Relaxed structures: ZnSnO3

Hydrostatic pressure was applied to ZnSnO3. The atoms and the lattice relaxed at each pressure.

ZnSnO3 (C2/m), at 1.5 GPa, relaxed in PBE (VASP):
{"group": "C2/m", "cell": {"a": 12.981, "b": 3.268, "c": 6.138, "beta": 104.04}, "sites": [["O", "4i", 0.0026, 0.5, 0.7433], ["O", "4i", 0.1678, 0, 0.1063], ["O", "4i", 0.1752, 0, 0.5569], ["Sn", "4i", 0.1554, 0.5, 0.3057], ["Zn", "4i", 0.0847, 0, 0.7865]]}

ZnSnO3 (C2/m), at 3 GPa, relaxed in PBE (VASP):
{"group": "C2/m", "cell": {"a": 12.928, "b": 3.259, "c": 6.102, "beta": 103.92}, "sites": [["O", "4i", 0.0023, 0.5, 0.7441], ["O", "4i", 0.1692, 0, 0.1046], ["O", "4i", 0.1748, 0, 0.5558], ["Sn", "4i", 0.1559, 0.5, 0.3042], ["Zn", "4i", 0.0844, 0, 0.7855]]}

ZnSnO3 (C2/m), at 6 GPa, relaxed in PBE (VASP):
{"group": "C2/m", "cell": {"a": 12.838, "b": 3.244, "c": 6.031, "beta": 103.74}, "sites": [["O", "4i", 0.0015, 0.5, 0.7457], ["O", "4i", 0.1717, 0, 0.1009], ["O", "4i", 0.1742, 0, 0.5537], ["Sn", "4i", 0.1569, 0.5, 0.301], ["Zn", "4i", 0.0836, 0, 0.7831]]}
